Relaxed structures from a DFT study of Ti on Ga's site in GaAs (F-43m)

They can include metastable forms and reference structures, such as a clean host or a free molecule. Learned potentials proposed many of the starting structures, and made any amorphous part.

A periodic cell (As27Ga26Ti, charge +1), relaxed in r2SCAN:
54
Lattice="-8.502 0 8.502 0 8.502 8.502 -8.502 8.502 0" pbc="T T T"
Ga -2.844 2.851 0.033
Ga -5.632 5.643 0.022
Ga -5.669 2.849 2.836
Ga -0.03 2.856 2.845
Ga -2.84 5.677 2.842
Ga -2.861 0.043 2.861
Ga -8.486 5.642 2.868
As -4.248 4.255 4.251
As -7.087 7.093 4.257
As -9.916 9.923 4.263
Ga -5.64 0.042 5.639
Ga -0.022 5.645 5.633
Ga -8.476 2.849 5.66
Ga -2.832 2.849 5.666
Ga -11.33 5.677 5.675
Ga -5.662 5.675 5.658
Ga -8.502 8.504 5.675
Ga -2.846 8.501 5.659
Ga -5.675 11.337 5.675
As -7.084 4.27 7.082
As -9.916 7.089 7.087
As -4.261 7.093 7.086
As -12.738 9.923 7.085
As -7.086 9.921 7.086
As -9.912 12.75 7.089
Ga -5.655 2.856 8.467
Ga -2.869 5.643 8.475
Ga -8.503 5.677 8.502
Ga -11.328 8.504 8.501
Ga -5.676 8.505 8.503
Ga -8.502 11.329 8.503
Ti -8.49 16.913 8.515
As -9.921 4.269 9.923
As -12.743 7.094 9.919
As -7.087 7.09 9.916
As -15.601 9.937 9.898
As -9.917 9.92 9.918
As -4.264 9.924 9.921
As -12.765 12.744 9.926
As -7.089 12.752 9.916
As -9.976 15.55 9.966
Ga -5.676 5.677 11.327
Ga -14.155 8.502 11.349
Ga -8.502 8.504 11.328
Ga -11.33 11.336 11.327
As -9.918 7.095 12.747
As -7.086 9.922 12.741
As -15.577 12.744 12.742
As -12.75 9.943 12.756
As -9.929 12.74 12.768
As -12.753 15.581 12.752
As -15.534 15.55 15.536
As -9.892 9.918 15.622
As -12.737 12.74 15.579

A periodic cell (As27Ga26Ti, charge -1, net moment 2 μB), relaxed in r2SCAN with forces of up to 0.11 eV/Å left:
54
Lattice="-8.502 0 8.502 0 8.502 8.502 -8.502 8.502 0" pbc="T T T"
As -7.083 7.087 4.24
As -9.918 9.923 4.241
As -4.25 4.255 4.252
Ga -5.669 5.68 5.668
Ga -8.502 8.504 5.656
Ga -11.337 11.33 5.666
As -7.081 4.255 7.08
As -9.917 7.089 7.086
As -4.241 7.087 7.084
As -12.761 9.923 7.085
As -7.083 9.916 7.085
As -9.921 12.75 7.083
Ga -8.502 5.665 8.502
Ga -11.346 8.503 8.501
Ga -5.656 8.504 8.503
Ga -14.167 11.346 8.519
Ga -8.502 11.337 8.503
Ga -11.339 14.16 8.519
Ti -8.498 16.971 8.506
As -9.922 4.255 9.924
As -12.761 7.088 9.921
As -7.085 7.09 9.919
As -9.919 9.916 9.921
As -4.24 9.923 9.922
As -15.563 9.965 9.943
As -7.081 12.749 9.923
As -12.755 12.753 9.919
As -9.953 15.543 9.952
Ga -11.334 5.681 11.336
Ga -5.667 5.669 11.337
Ga -14.17 8.535 11.335
Ga -8.501 8.504 11.349
Ga -16.984 11.348 11.34
Ga -11.338 11.34 11.336
Ga -5.666 11.33 11.338
Ga -8.521 14.159 11.338
Ga -11.334 16.98 11.336
As -9.92 7.088 12.766
As -12.753 9.926 12.753
As -7.083 9.923 12.765
As -15.585 12.754 12.754
As -9.92 12.753 12.754
As -12.752 15.59 12.754
Ga -11.337 8.536 14.171
Ga -14.169 11.34 14.169
Ga -8.523 11.347 14.167
Ga -16.987 14.16 14.169
Ga -11.337 14.17 14.168
Ga -14.17 16.98 14.172
As -9.942 9.962 15.563
As -12.75 12.752 15.587
As -15.552 15.543 15.555
Ga -11.338 11.345 16.985
Ga -14.165 14.159 16.986

A periodic cell (As27Ga26Ti, charge -3, net moment 2 μB), relaxed in r2SCAN with forces of up to 0.18 eV/Å left:
54
Lattice="-8.502 0 8.502 0 8.502 8.502 -8.502 8.502 0" pbc="T T T"
As -4.274 4.276 4.23
As -7.096 7.131 4.18
As -9.939 9.925 4.227
Ga -8.494 2.906 5.648
Ga -5.697 5.721 5.641
Ga -8.5 8.507 5.644
Ga -2.845 2.851 5.66
Ga -2.012 7.742 6.485
As -7.068 4.277 7.074
As -4.288 7.026 7.131
As -9.935 7.087 7.071
As -12.778 9.925 7.069
As -7.071 9.927 7.067
As -9.933 12.78 7.073
Ga -11.356 2.906 8.509
Ga -8.505 5.677 8.5
Ga -11.36 8.507 8.507
Ga -5.665 8.492 8.496
Ga -14.227 11.304 8.536
Ga -8.522 11.342 8.483
Ga -11.42 14.097 8.594
As -15.694 9.855 9.816
As -9.972 15.628 9.82
As -9.929 4.276 9.938
As -12.823 7.131 9.913
As -7.069 7.079 9.932
As -9.937 9.928 9.935
As -4.26 9.943 9.917
As -7.123 12.811 9.883
As -12.772 12.639 9.978
Ga -11.362 5.72 11.31
Ga -8.505 8.492 11.337
Ga -16.972 11.304 11.284
Ga -5.706 11.366 11.299
Ga -14.166 14.106 11.341
Ga -8.59 14.254 11.266
Ga -11.342 16.962 11.309
Ga -14.16 8.695 11.351
Ga -11.411 11.224 11.464
As -9.866 7.021 12.714
As -7.086 9.942 12.745
As -15.526 12.637 12.737
As -9.922 12.779 12.691
As -12.767 15.586 12.742
As -12.579 9.674 12.927
Ga -14.041 11.222 14.098
Ga -16.91 14.094 14.09
Ga -11.352 14.135 14.156
Ga -14.198 16.962 14.168
As -10.272 10.245 15.231
As -15.688 15.629 15.54
As -12.816 12.781 15.589
Ti -8.83 8.684 16.679
Ga -14.24 14.255 16.922

A periodic cell (As27Ga26Ti, charge -2, net moment 1 μB), relaxed in r2SCAN:
54
Lattice="-8.502 0 8.502 0 8.502 8.502 -8.502 8.502 0" pbc="T T T"
As -4.275 4.282 4.23
As -7.08 7.132 4.204
As -9.944 9.925 4.223
Ga -2.855 2.851 5.65
Ga -8.52 2.956 5.604
Ga -8.507 8.509 5.642
Ga -5.678 5.721 5.656
Ga -1.989 7.796 6.503
As -7.076 4.282 7.065
As -9.946 7.096 7.06
As -4.27 7.059 7.123
As -12.783 9.925 7.064
As -7.086 9.939 7.054
As -9.944 12.78 7.061
Ti -0.212 8.476 8.291
Ga -5.755 2.781 8.513
Ga -11.399 2.952 8.491
Ga -8.522 5.676 8.483
Ga -11.363 8.509 8.5
Ga -5.687 8.501 8.478
Ga -8.533 11.349 8.471
Ga -11.462 14.076 8.565
As -9.938 4.28 9.931
As -12.798 7.131 9.929
As -7.093 7.088 9.908
As -15.659 9.809 9.852
As -9.95 9.94 9.919
As -4.29 9.963 9.89
As -7.132 12.82 9.874
As -10.057 15.565 9.899
As -12.807 12.626 9.954
Ga -8.491 2.781 11.256
Ga -11.347 5.719 11.33
Ga -8.523 8.501 11.314
Ga -2.888 8.52 11.317
Ga -5.716 11.392 11.293
Ga -14.201 14.105 11.306
Ga -8.562 14.247 11.306
Ga -14.112 8.676 11.397
Ga -11.434 11.223 11.438
As -9.869 7.053 12.73
As -7.119 9.963 12.719
As -15.546 12.622 12.704
As -9.965 12.786 12.678
As -12.8 15.59 12.71
As -12.542 9.69 12.962
Ga -16.935 14.073 14.048
Ga -5.69 8.521 14.121
Ga -14.064 11.219 14.075
Ga -11.369 14.175 14.14
As -12.825 12.783 15.547
As -15.605 15.564 15.458
As -9.951 10.214 15.557
Ga -14.197 14.246 16.95

A periodic cell (As27Ga26Ti, charge -2, net moment 3 μB), relaxed in r2SCAN:
54
Lattice="-8.502 0 8.502 0 8.502 8.502 -8.502 8.502 0" pbc="T T T"
As -7.083 7.082 4.238
As -9.922 9.922 4.24
As -4.251 4.253 4.251
Ga -5.672 5.676 5.676
Ga -8.5 8.503 5.653
Ga -11.333 11.33 5.672
As -7.081 4.239 7.084
As -9.919 7.086 7.085
As -4.234 7.075 7.09
As -12.765 9.922 7.082
As -7.081 9.917 7.084
As -9.92 12.757 7.083
Ti -8.539 0.074 8.466
Ga -8.502 5.657 8.501
Ga -11.351 8.504 8.503
Ga -5.652 8.501 8.501
Ga -14.167 11.328 8.542
Ga -8.498 11.345 8.506
Ga -11.31 14.17 8.545
As -9.919 4.239 9.923
As -12.765 7.083 9.921
As -7.083 7.084 9.92
As -9.92 9.917 9.922
As -4.237 9.918 9.924
As -12.751 12.752 9.923
As -7.078 12.76 9.926
As -9.892 15.589 9.91
As -15.556 9.926 9.951
Ga -11.328 5.676 11.331
Ga -14.165 8.526 11.342
Ga -16.965 11.328 11.34
Ga -5.669 11.326 11.334
Ga -14.162 14.158 11.344
Ga -8.53 14.172 11.324
Ga -11.314 16.958 11.322
Ga -8.503 8.501 11.351
Ga -11.34 11.335 11.353
As -9.925 12.762 12.749
As -9.912 7.075 12.769
As -12.747 9.912 12.758
As -7.08 9.918 12.766
As -15.581 12.751 12.756
As -12.752 15.595 12.754
Ga -11.337 8.509 14.166
Ga -14.152 11.335 14.165
Ga -8.529 11.349 14.151
Ga -16.96 14.169 14.194
Ga -11.341 14.158 14.166
Ga -14.185 16.958 14.191
As -9.994 9.988 15.509
As -12.757 12.763 15.584
As -15.599 15.59 15.613
Ga -11.354 11.348 16.976
Ga -14.185 14.173 16.976

A periodic cell (As27Ga26Ti, net moment 1 μB), relaxed in r2SCAN with forces of up to 0.13 eV/Å left:
54
Lattice="-8.502 0 8.502 0 8.502 8.502 -8.502 8.502 0" pbc="T T T"
Ga -5.671 2.853 2.83
Ga -2.859 0.017 2.852
Ga -8.503 5.662 2.855
As -4.253 4.265 4.249
As -7.085 7.101 4.249
As -9.926 9.935 4.252
Ga -5.647 0.017 5.642
Ga -2.837 2.853 5.669
Ga -11.333 5.678 5.667
Ga -5.674 5.681 5.662
Ga -8.507 8.514 5.662
As -7.092 4.265 7.077
As -9.918 7.096 7.082
As -4.263 7.101 7.077
As -12.752 9.93 7.083
As -7.088 9.925 7.083
As -9.916 12.764 7.086
Ga -11.334 2.842 8.505
Ga -5.673 2.848 8.489
Ga -14.143 5.659 8.503
Ga -8.505 5.678 8.499
Ga -2.867 5.659 8.486
Ga -11.336 8.511 8.496
Ga -5.673 8.511 8.503
Ga -8.503 11.342 8.5
Ti -8.495 16.918 8.509
As -9.919 4.264 9.921
As -12.75 7.101 9.919
As -7.09 7.095 9.918
As -15.571 9.932 9.928
As -9.919 9.926 9.917
As -4.257 9.932 9.919
As -12.768 12.751 9.917
As -7.089 12.766 9.913
As -9.989 15.544 9.972
Ga -8.505 2.844 11.333
Ga -11.339 5.683 11.334
Ga -5.678 5.677 11.331
Ga -14.157 8.527 11.346
Ga -8.502 8.513 11.337
Ga -11.336 11.344 11.329
As -9.925 7.101 12.749
As -7.083 9.934 12.748
As -15.59 12.751 12.744
As -12.754 15.588 12.749
As -12.754 9.946 12.752
As -9.924 12.751 12.759
Ga -8.511 5.663 14.143
Ga -11.353 8.527 14.156
Ga -14.176 11.345 14.17
Ga -8.509 11.343 14.168
As -15.526 15.546 15.522
As -9.931 9.92 15.579
As -12.74 12.748 15.582

A periodic cell (As64Ga63Ti, charge +1), relaxed in r2SCAN:
128
Lattice="-11.336 0 11.336 0 11.336 11.336 -11.336 11.336 0" pbc="T T T"
Ga -2.856 2.855 0.025
Ga -5.661 5.663 0.007
Ga -8.478 8.476 0.015
Ga -5.674 2.841 2.84
Ga -8.497 5.662 2.84
Ga -2.841 5.675 2.841
Ga -5.663 8.498 2.841
Ga -2.857 0.014 2.857
Ga -0.023 2.856 2.857
Ga -11.319 8.475 2.858
Ga -8.476 11.31 2.859
As -4.252 4.252 4.252
As -7.084 7.084 4.251
As -9.922 9.916 4.261
As -12.758 12.752 4.258
Ga -5.668 0.008 5.668
Ga -8.497 2.841 5.662
Ga -2.839 2.841 5.673
Ga -11.329 5.663 5.675
Ga -5.668 5.669 5.668
Ga -0.007 5.665 5.662
Ga -14.167 8.504 5.675
Ga -8.496 8.498 5.672
Ga -2.84 8.498 5.664
Ga -11.339 11.336 5.675
Ga -5.667 11.33 5.669
Ga -8.505 14.167 5.676
As -7.084 4.252 7.084
As -9.919 7.088 7.085
As -4.252 7.084 7.085
As -12.753 9.921 7.088
As -7.086 9.922 7.085
As -15.585 12.752 7.085
As -9.922 12.751 7.088
As -12.75 15.587 7.085
Ga -8.478 0.013 8.479
Ga -5.661 2.841 8.496
Ga -11.31 2.855 8.479
Ga -14.167 5.676 8.505
Ga -8.495 5.675 8.495
Ga -2.839 5.662 8.496
Ga -16.997 8.504 8.506
Ga -11.335 8.505 8.503
Ga -5.673 8.498 8.495
Ga -0.015 8.476 8.479
Ga -14.167 11.339 8.504
Ga -8.504 11.336 8.504
Ga -2.858 11.308 8.478
Ga -11.338 14.169 8.504
Ga -5.676 14.167 8.505
Ga -8.505 16.997 8.506
As -9.916 4.262 9.918
As -12.751 7.089 9.921
As -7.086 7.087 9.919
As -15.583 9.921 9.919
As -9.919 9.919 9.919
As -4.261 9.914 9.922
As -18.412 12.753 9.913
As -12.75 12.752 9.921
As -7.087 12.751 9.922
As -15.586 15.587 9.921
As -9.921 15.585 9.921
As -12.755 18.413 9.917
Ti -11.336 0.004 11.336
Ga -8.479 2.854 11.314
Ga -11.336 5.677 11.337
Ga -5.673 5.665 11.329
Ga -14.169 8.505 11.337
Ga -8.503 8.505 11.334
Ga -2.857 8.476 11.321
Ga -16.997 11.336 11.333
Ga -11.336 11.334 11.336
Ga -5.675 11.336 11.339
Ga -14.167 14.169 11.334
Ga -8.504 14.169 11.338
Ga -11.336 16.999 11.335
As -18.41 9.915 12.75
As -15.584 12.751 12.749
As -12.75 15.585 12.75
As -12.754 4.263 12.756
As -15.586 7.087 12.753
As -9.92 7.09 12.752
As -12.753 9.919 12.753
As -7.089 9.92 12.753
As -21.238 12.766 12.771
As -9.921 12.752 12.751
As -4.26 12.752 12.759
As -18.42 15.588 12.762
As -7.085 15.587 12.751
As -15.595 18.411 12.759
As -9.916 18.412 12.754
As -12.763 21.242 12.765
Ga -8.504 5.677 14.167
Ga -11.337 8.505 14.169
Ga -5.674 8.504 14.166
Ga -14.168 11.336 14.168
Ga -8.505 11.339 14.168
Ga -16.996 14.166 14.167
Ga -11.335 14.169 14.168
Ga -14.166 16.997 14.166
As -12.752 7.088 15.586
As -15.585 9.922 15.586
As -9.918 9.92 15.583
As -18.417 12.76 15.591
As -12.749 12.751 15.585
As -7.087 12.753 15.586
As -21.245 15.588 15.588
As -15.587 15.589 15.586
As -9.922 15.587 15.587
As -18.419 18.421 15.587
As -12.759 18.411 15.596
As -15.594 21.247 15.594
Ga -8.504 8.504 16.997
Ga -11.333 11.335 16.997
Ga -14.168 14.167 16.995
Ga -17.004 17.004 17.004
As -12.749 9.914 18.411
As -15.588 12.76 18.419
As -9.913 12.751 18.413
As -18.421 15.589 18.421
As -12.763 15.586 18.421
As -21.248 18.411 18.412
As -15.588 18.422 18.42
As -18.413 21.246 18.414
As -12.769 12.767 21.238
As -15.586 15.586 21.246
As -18.411 18.41 21.25
As -21.244 21.243 21.245

A periodic cell (As64Ga63Ti, charge -1, net moment 2 μB), relaxed in r2SCAN:
128
Lattice="-11.336 0 11.336 0 11.336 11.336 -11.336 11.336 0" pbc="T T T"
As -7.086 7.087 4.25
As -9.92 9.919 4.241
As -12.754 12.754 4.242
As -4.25 4.251 4.25
Ga -5.668 5.669 5.668
Ga -8.509 8.51 5.662
Ga -11.337 11.336 5.654
Ga -14.165 14.164 5.662
As -7.086 4.251 7.086
As -9.918 7.085 7.082
As -4.25 7.088 7.086
As -12.752 9.921 7.082
As -7.082 9.919 7.082
As -15.59 12.754 7.081
As -9.921 12.751 7.081
As -12.754 15.589 7.082
Ga -8.507 5.665 8.507
Ga -11.338 8.5 8.499
Ga -5.662 8.51 8.508
Ga -14.174 11.335 8.498
Ga -8.499 11.338 8.499
Ga -17.01 14.164 8.507
Ga -11.335 14.171 8.498
Ga -14.165 17.007 8.507
As -9.917 4.246 9.918
As -12.751 7.084 9.921
As -7.082 7.085 9.918
As -15.59 9.922 9.92
As -9.918 9.919 9.918
As -4.242 9.919 9.92
As -18.43 12.754 9.917
As -12.754 12.753 9.918
As -7.081 12.751 9.921
As -15.59 15.589 9.918
As -9.92 15.588 9.92
As -12.753 18.426 9.919
Ga -11.336 5.657 11.336
Ga -14.173 8.5 11.334
Ga -8.499 8.501 11.338
Ga -17.017 11.336 11.335
Ga -11.336 11.336 11.336
Ga -5.654 11.336 11.338
Ga -14.173 14.171 11.337
Ga -8.498 14.171 11.335
Ga -17.005 17.003 11.341
Ga -11.336 17.012 11.336
Ti -11.335 22.666 11.336
Ga -19.832 14.176 11.36
Ga -14.177 19.827 11.362
As -12.754 4.245 12.755
As -15.589 7.085 12.754
As -9.921 7.085 12.751
As -18.43 9.919 12.752
As -12.754 9.919 12.754
As -7.082 9.922 12.753
As -21.22 12.791 12.788
As -15.59 12.751 12.751
As -9.917 12.753 12.755
As -4.241 12.754 12.755
As -18.412 15.598 12.752
As -12.752 15.588 12.752
As -7.081 15.589 12.755
As -15.6 18.408 12.754
As -9.919 18.426 12.753
As -12.786 21.216 12.786
Ga -14.164 5.665 14.165
Ga -17.01 8.51 14.163
Ga -11.334 8.501 14.174
Ga -14.173 11.338 14.173
Ga -8.498 11.335 14.174
Ga -19.831 11.362 14.176
Ga -22.648 14.177 14.177
Ga -17.007 14.171 14.17
Ga -11.337 14.171 14.174
Ga -5.662 14.163 14.165
Ga -19.837 17.003 14.171
Ga -14.172 17.004 14.172
Ga -8.507 17.007 14.165
Ga -17.003 19.835 14.172
Ga -11.362 19.826 14.178
Ga -14.174 22.645 14.175
As -12.754 7.085 15.59
As -15.589 9.919 15.59
As -9.92 9.922 15.591
As -18.411 12.755 15.597
As -12.751 12.751 15.591
As -7.081 12.754 15.591
As -21.255 15.599 15.596
As -15.587 15.585 15.587
As -9.917 15.589 15.59
As -18.421 18.42 15.587
As -12.754 18.407 15.6
As -15.598 21.255 15.598
Ga -14.163 8.51 17.01
Ga -17.004 11.343 17.004
Ga -11.335 11.336 17.019
Ga -19.837 14.171 17.001
Ga -14.17 14.171 17.007
Ga -8.507 14.163 17.01
Ga -22.667 17.003 17.003
Ga -17.004 17.003 17.004
Ga -11.341 17.002 17.005
Ga -19.836 19.835 17.005
Ga -14.172 19.835 17.003
Ga -17.004 22.664 17.004
As -12.752 9.919 18.431
As -15.597 12.755 18.411
As -9.917 12.754 18.431
As -18.42 15.585 18.421
As -12.753 15.598 18.412
As -21.254 18.408 18.408
As -15.586 18.421 18.422
As -18.41 21.255 18.41
Ga -14.176 11.362 19.832
Ga -17.001 14.171 19.838
Ga -11.36 14.177 19.832
Ga -19.836 17.004 19.836
Ga -14.171 17.003 19.837
Ga -22.646 19.826 19.832
Ga -17.005 19.835 19.836
Ga -19.833 22.645 19.834
As -12.788 12.791 21.219
As -21.221 21.216 21.222
As -15.595 15.598 21.256
As -18.407 18.407 21.254
Ga -14.176 14.177 22.648
Ga -19.83 19.826 22.646
Ga -17.002 17.002 22.668

A periodic cell (As64Ga63Ti, net moment 1 μB), relaxed in r2SCAN:
128
Lattice="-11.336 0 11.336 0 11.336 11.336 -11.336 11.336 0" pbc="T T T"
Ga -5.664 5.665 0.007
Ga -5.671 2.836 2.836
Ga -8.503 5.67 2.834
Ga -2.83 5.664 2.834
Ga -5.663 8.5 2.836
Ga -11.336 14.173 2.84
As -9.919 9.92 4.248
As -12.755 12.748 4.25
As -4.251 4.251 4.251
As -7.085 7.086 4.251
Ga -5.668 0.004 5.668
Ga -8.504 2.835 5.669
Ga -2.832 2.835 5.666
Ga -11.333 5.665 5.67
Ga -5.668 5.669 5.668
Ga -0.003 5.665 5.665
Ga -14.169 8.501 5.669
Ga -8.505 8.502 5.666
Ga -2.831 8.502 5.669
Ga -11.336 11.335 5.667
Ga -5.668 11.329 5.668
Ga -8.5 14.166 5.669
As -7.085 4.251 7.084
As -9.919 7.085 7.085
As -4.251 7.086 7.084
As -12.753 9.919 7.084
As -7.089 9.917 7.084
As -15.584 12.754 7.083
As -9.92 12.752 7.084
As -12.753 15.586 7.085
Ga -5.665 2.836 8.499
Ga -14.169 5.666 8.504
Ga -8.506 5.664 8.501
Ga -2.833 5.67 8.5
Ga -16.996 8.499 8.501
Ga -11.336 8.502 8.502
Ga -5.673 8.499 8.499
Ga -19.814 11.328 8.483
Ga -14.168 11.337 8.501
Ga -8.503 11.336 8.501
Ga -2.855 11.337 8.487
Ga -11.335 14.17 8.502
Ga -5.673 14.169 8.501
Ga -8.501 17.003 8.504
Ga -11.334 19.828 8.494
As -9.919 4.246 9.922
As -12.752 7.084 9.919
As -7.09 7.083 9.916
As -15.584 9.919 9.918
As -9.92 9.919 9.918
As -4.259 9.914 9.917
As -18.414 12.753 9.914
As -12.752 12.753 9.919
As -7.088 12.752 9.92
As -15.584 15.587 9.916
As -9.92 15.588 9.919
As -12.755 18.422 9.92
Ga -11.336 5.667 11.336
Ga -5.671 5.665 11.329
Ga -19.813 8.483 11.33
Ga -14.168 8.502 11.336
Ga -8.503 8.502 11.335
Ga -2.858 8.483 11.34
Ga -17.002 11.335 11.335
Ga -11.336 11.336 11.336
Ga -5.67 11.335 11.336
Ga -19.818 14.18 11.339
Ga -14.168 14.171 11.335
Ga -8.504 14.171 11.336
Ga -2.853 14.181 11.332
Ga -11.336 17.006 11.335
Ti -11.337 22.662 11.335
As -12.752 4.247 12.749
As -15.581 7.083 12.755
As -9.919 7.085 12.752
As -18.412 9.914 12.754
As -12.752 9.919 12.753
As -7.088 9.919 12.753
As -21.213 12.77 12.774
As -15.584 12.752 12.751
As -9.919 12.753 12.752
As -4.258 12.753 12.756
As -18.41 15.592 12.755
As -12.752 15.588 12.752
As -7.087 15.586 12.754
As -15.602 18.408 12.755
As -9.916 18.421 12.75
As -12.8 21.227 12.779
Ga -8.503 5.666 14.167
Ga -11.335 8.502 14.169
Ga -5.675 8.5 14.169
Ga -19.816 11.338 14.184
Ga -14.168 11.336 14.17
Ga -8.503 11.337 14.17
Ga -2.858 11.329 14.188
Ga -16.997 14.169 14.17
Ga -11.337 14.17 14.169
Ga -14.17 17.003 14.167
Ga -11.336 19.828 14.177
As -12.752 7.085 15.585
As -15.583 9.917 15.587
As -9.919 9.919 15.587
As -18.407 12.754 15.595
As -12.751 12.752 15.587
As -7.088 12.754 15.587
As -21.253 15.586 15.589
As -15.584 15.588 15.587
As -9.919 15.586 15.585
As -18.424 18.417 15.587
As -12.753 18.415 15.591
As -15.601 21.249 15.598
Ga -8.502 8.502 17.002
Ga -11.336 11.334 17.004
Ga -14.171 14.167 17.002
Ga -17.003 17.003 17.003
As -12.752 9.919 18.423
As -9.916 12.748 18.421
As -15.599 12.754 18.411
As -18.422 15.587 18.419
As -12.754 15.586 18.418
As -21.253 18.414 18.416
As -15.583 18.417 18.419
As -18.406 21.248 18.409
Ga -11.335 14.172 19.832
As -12.795 12.771 21.232
As -21.208 21.229 21.23
As -15.598 15.593 21.252
As -18.404 18.408 21.252

A periodic cell (As27Ga26Ti, charge +1), relaxed in HSE06:
54
Lattice="-8.502 0 8.502 0 8.502 8.502 -8.502 8.502 0" pbc="T T T"
Ga -2.836 2.844 0.027
Ga -5.638 5.648 0.026
Ga -5.667 2.845 2.837
Ga -0.026 2.849 2.838
Ga -2.837 5.676 2.838
Ga -2.861 0.048 2.859
Ga -8.481 5.648 2.863
As -4.251 4.261 4.252
As -7.082 7.097 4.252
As -9.911 9.923 4.263
Ga -5.642 0.049 5.641
Ga -0.026 5.65 5.639
Ga -8.482 2.843 5.668
Ga -2.835 2.845 5.664
Ga -11.328 5.672 5.677
Ga -5.667 5.676 5.663
Ga -8.499 8.502 5.675
Ga -5.674 11.333 5.675
As -7.087 4.266 7.083
As -9.917 7.091 7.087
As -4.255 7.098 7.079
As -12.738 9.925 7.09
As -7.085 9.921 7.087
As -9.915 12.749 7.088
Ga -5.662 2.849 8.47
Ga -2.865 5.65 8.471
Ga -8.502 5.678 8.501
Ga -11.328 8.502 8.504
Ga -5.676 8.502 8.5
Ga -8.501 11.33 8.502
Ti -8.488 16.901 8.515
As -9.918 4.267 9.919
As -12.749 7.097 9.924
As -7.088 7.09 9.918
As -15.615 9.923 9.885
As -9.917 9.922 9.918
As -4.264 9.926 9.914
As -12.759 12.744 9.921
As -7.088 12.75 9.918
As -9.969 15.561 9.96
Ga -5.675 5.674 11.327
Ga -14.163 8.509 11.342
Ga -8.504 8.503 11.329
Ga -11.33 11.332 11.33
As -7.092 9.927 12.743
As -15.583 12.746 12.746
As -9.922 7.097 12.751
As -12.751 9.932 12.756
As -9.921 12.743 12.762
As -12.751 15.583 12.754
Ga -11.338 8.509 14.168
As -15.54 15.561 15.542
As -9.877 9.904 15.636
As -12.743 12.743 15.586

A periodic cell (As27Ga26Ti, charge -1, net moment 2 μB), relaxed in HSE06:
54
Lattice="-8.502 0 8.502 0 8.502 8.502 -8.502 8.502 0" pbc="T T T"
As -7.084 7.089 4.237
As -9.921 9.923 4.242
As -4.25 4.256 4.252
Ga -5.671 5.682 5.669
Ga -8.503 8.503 5.656
Ga -11.332 11.335 5.671
As -7.08 4.253 7.081
As -9.921 7.087 7.083
As -4.238 7.088 7.084
As -12.761 9.923 7.082
As -7.082 9.919 7.084
As -9.918 12.762 7.086
Ga -8.502 5.664 8.502
Ga -11.347 8.503 8.501
Ga -5.656 8.503 8.504
Ga -14.174 11.336 8.522
Ga -8.501 11.341 8.502
Ga -11.34 14.164 8.526
Ti -8.498 16.971 8.506
As -9.922 4.253 9.924
As -12.766 7.088 9.92
As -7.082 7.086 9.923
As -9.92 9.919 9.922
As -4.241 9.923 9.923
As -15.56 9.959 9.945
As -12.76 12.748 9.911
As -7.084 12.762 9.92
As -9.955 15.543 9.956
Ga -11.334 5.682 11.334
Ga -14.17 8.54 11.334
Ga -8.5 8.504 11.348
Ga -16.982 11.337 11.332
Ga -11.34 11.343 11.339
Ga -5.671 11.335 11.333
Ga -14.164 14.168 11.342
Ga -8.529 14.162 11.341
Ga -11.331 16.98 11.332
As -15.594 12.749 12.746
As -9.919 7.088 12.767
As -12.751 9.924 12.755
As -7.081 9.923 12.764
As -9.912 12.747 12.762
As -12.752 15.604 12.754
Ga -11.333 8.539 14.173
Ga -14.167 11.344 14.166
Ga -8.524 11.336 14.176
Ga -16.979 14.164 14.167
Ga -11.341 14.168 14.164
Ga -14.173 16.98 14.175
As -9.944 9.957 15.562
As -12.742 12.746 15.594
As -15.549 15.543 15.552
Ga -11.33 11.335 16.983
Ga -14.164 14.162 16.978

A periodic cell (As27Ga26Ti, net moment 1 μB), relaxed in HSE06:
54
Lattice="-8.502 0 8.502 0 8.502 8.502 -8.502 8.502 0" pbc="T T T"
Ga -2.852 0.019 2.848
Ga -5.667 2.841 2.834
As -7.086 7.094 4.242
As -4.251 4.261 4.251
As -9.919 9.926 4.253
Ga -5.652 0.019 5.654
Ga -8.503 2.844 5.667
Ga -2.836 2.842 5.666
Ga -11.327 5.67 5.669
Ga -5.669 5.682 5.662
Ga -8.501 8.506 5.664
Ga -5.668 11.337 5.669
As -7.084 4.264 7.077
As -9.914 7.091 7.084
As -4.25 7.096 7.079
As -12.747 9.925 7.087
As -7.085 9.922 7.085
As -9.921 12.757 7.086
Ga -11.332 2.843 8.506
Ga -5.666 2.85 8.493
Ga -14.133 5.642 8.503
Ga -2.87 5.646 8.498
Ga -8.502 5.67 8.501
Ga -11.333 8.504 8.502
Ga -5.669 8.504 8.502
Ga -8.502 11.34 8.5
Ti -8.489 16.907 8.513
As -9.92 4.264 9.925
As -12.753 7.095 9.922
As -7.088 7.091 9.92
As -9.916 9.923 9.918
As -4.255 9.926 9.916
As -15.589 9.97 9.911
As -12.766 12.743 9.924
As -7.083 12.756 9.918
As -9.991 15.528 9.968
Ga -8.506 2.849 11.341
Ga -11.335 5.681 11.34
Ga -5.674 5.672 11.334
Ga -14.173 8.528 11.33
Ga -8.503 8.506 11.339
Ga -11.334 11.337 11.335
Ga -8.504 14.153 11.353
As -15.584 12.747 12.748
As -9.918 7.094 12.761
As -12.752 9.926 12.754
As -7.086 9.928 12.752
As -9.918 12.745 12.759
As -12.752 15.587 12.755
Ga -8.502 5.652 14.152
Ga -11.329 8.529 14.176
As -15.515 15.524 15.537
As -9.906 9.953 15.605
As -12.735 12.74 15.583
